Relaxed structures: LaPt5

In LaPt5, every Pt atom was replaced by Co or Cu. Each began in the structure of LaPt5, and the atoms and the lattice relaxed within its symmetry.

LaPt5 (P6/mmm), relaxed in AM05 (VASP):
{"group": "P6/mmm", "cell": {"a": 5.369, "c": 4.363}, "sites": [["La", "1a", 0, 0, 0], ["Pt", "2c", "1/3", "2/3", 0], ["Pt", "3g", 0, 0.5, 0.5]]}

LaCo5 (P6/mmm), spin-polarized, unstable to distortion according to a learned potential, relaxed in AM05 (VASP):
{"group": "P6/mmm", "cell": {"a": 4.915, "c": 3.93}, "sites": [["Co", "2c", "1/3", "2/3", 0], ["Co", "3g", 0, 0.5, 0.5], ["La", "1a", 0, 0, 0]]}

LaCu5 (P6/mmm), relaxed in PBEsol (Quantum ESPRESSO):
{"group": "P6/mmm", "cell": {"a": 5.083, "c": 4.043}, "sites": [["Cu", "2c", "1/3", "2/3", 0], ["Cu", "3g", 0, 0.5, 0.5], ["La", "1a", 0, 0, 0]]}

LaCu5 (P6/mmm), relaxed in AM05 (VASP):
{"group": "P6/mmm", "cell": {"a": 5.096, "c": 4.057}, "sites": [["Cu", "2c", "1/3", "2/3", 0], ["Cu", "3g", 0, 0.5, 0.5], ["La", "1a", 0, 0, 0]]}

LaCu5 (P6/mmm), relaxed in LAK (VASP):
{"group": "P6/mmm", "cell": {"a": 5.248, "c": 4.17}, "sites": [["Cu", "2c", "1/3", "2/3", 0], ["Cu", "3g", 0, 0.5, 0.5], ["La", "1a", 0, 0, 0]]}

LaCo5 (P6/mmm), held on the lattice of LaPt5, spin-polarized, relaxed in PBEsol (Quantum ESPRESSO):
{"group": "P6/mmm", "cell": {"a": 5.375, "c": 4.369}, "sites": [["Co", "2c", "1/3", "2/3", 0], ["Co", "3g", 0, 0.5, 0.5], ["La", "1a", 0, 0, 0]]}

LaCo5 (P6/mmm), held on the lattice of LaPt5, spin-polarized, relaxed in AM05 (VASP):
{"group": "P6/mmm", "cell": {"a": 5.369, "c": 4.363}, "sites": [["Co", "2c", "1/3", "2/3", 0], ["Co", "3g", 0, 0.5, 0.5], ["La", "1a", 0, 0, 0]]}
